Relaxed structures: Pd2Si

In Pd2Si at 10 GPa, every Pd atom was replaced by Co or Pt. Each began in the structure of Pd2Si, and the atoms and the lattice relaxed at 10 GPa within its symmetry.

Co2Si (P63/mmc), at 10 GPa, relaxed in PBE (GPAW):
{"group": "P6_3/mmc", "cell": {"a": 3.852, "c": 4.827}, "sites": [["Co", "2a", 0, 0, 0], ["Co", "2d", "1/3", "2/3", 0.75], ["Si", "2c", "1/3", "2/3", 0.25]]}

Pt2Si (P63/mmc), at 10 GPa, relaxed in PBE (GPAW) (doubtful):
{"group": "P6_3/mmc", "cell": {"a": 4.09, "c": 5.971}, "sites": [["Pt", "2a", 0, 0, 0], ["Pt", "2d", "1/3", "2/3", 0.75], ["Si", "2c", "1/3", "2/3", 0.25]]}
